Relaxed structures: Ga5AlP6

One point defect at a time was put into Ga5AlP6: P vacancy (site 5 of 6); Ga vacancy (site 1 of 5). The perfect cell has 48 atoms. Its lattice was held, and the atoms relaxed.

A neutral P vacancy (site 5 of 6) in Ga5AlP6 (P3m1), 48-atom cell, spin-polarized, relaxed in PBE:
{"group": "P3m1", "cell": {"a": 7.765, "c": 19.186}, "sites": [["Al", "1c", "2/3", "1/3", 0.3327], ["Al", "3d", 0.1663, 0.3327, 0.3326], ["Ga", "1b", "1/3", "2/3", 0.1663], ["Ga", "1b", "1/3", "2/3", 0.5001], ["Ga", "1b", "1/3", "2/3", 0.8476], ["Ga", "1c", "2/3", "1/3", 0.6668], ["Ga", "1c", "2/3", "1/3", 0.9998], ["Ga", "3d", 0.168, 0.336, 0.6689], ["Ga", "3d", 0.1692, 0.3385, 0.9958], ["Ga", "3d", 0.3324, 0.1662, 0.1648], ["Ga", "3d", 0.3327, 0.1663, 0.501], ["Ga", "3d", 0.3332, 0.1666, 0.8327], ["P", "1b", "1/3", "2/3", 0.2912], ["P", "1b", "1/3", "2/3", 0.625], ["P", "1c", "2/3", "1/3", 0.1241], ["P", "1c", "2/3", "1/3", 0.4584], ["P", "1c", "2/3", "1/3", 0.791], ["P", "3d", 0.1665, 0.3329, 0.4578], ["P", "3d", 0.1675, 0.3351, 0.1218], ["P", "3d", 0.1696, 0.3392, 0.7946], ["P", "3d", 0.3321, 0.1661, 0.6263], ["P", "3d", 0.3335, 0.1667, 0.2905], ["P", "3d", 0.3351, 0.1676, 0.9569]]}

A neutral Ga vacancy (site 1 of 5) in Ga5AlP6 (P3m1), 48-atom cell, spin-polarized, relaxed in PBE:
{"group": "P3m1", "cell": {"a": 7.765, "c": 19.186}, "sites": [["Al", "1b", "1/3", "2/3", 0.3317], ["Al", "3d", 0.3321, 0.1661, 0.3305], ["Ga", "1a", 0, 0, 0.4994], ["Ga", "1a", 0, 0, 0.8344], ["Ga", "1b", "1/3", "2/3", 0.0009], ["Ga", "1b", "1/3", "2/3", 0.6662], ["Ga", "3d", 0.0002, 0.5001, 0.8342], ["Ga", "3d", 0.3334, 0.1667, 0.6667], ["Ga", "3d", 0.3337, 0.1668, 0.0034], ["Ga", "3d", 0.5001, 0.0002, 0.4989], ["Ga", "3d", 0.5015, 0.003, 0.1656], ["P", "1a", 0, 0, 0.2906], ["P", "1a", 0, 0, 0.6245], ["P", "1a", 0, 0, 0.9589], ["P", "1b", "1/3", "2/3", 0.1253], ["P", "1b", "1/3", "2/3", 0.457], ["P", "1b", "1/3", "2/3", 0.7914], ["P", "3d", 0.0002, 0.5001, 0.2907], ["P", "3d", 0.3223, 0.1612, 0.1269], ["P", "3d", 0.3325, 0.1662, 0.4566], ["P", "3d", 0.3334, 0.1667, "19/24"], ["P", "3d", 0.5001, 0.0003, 0.6242], ["P", "3d", 0.5001, 0.0003, 0.959]]}
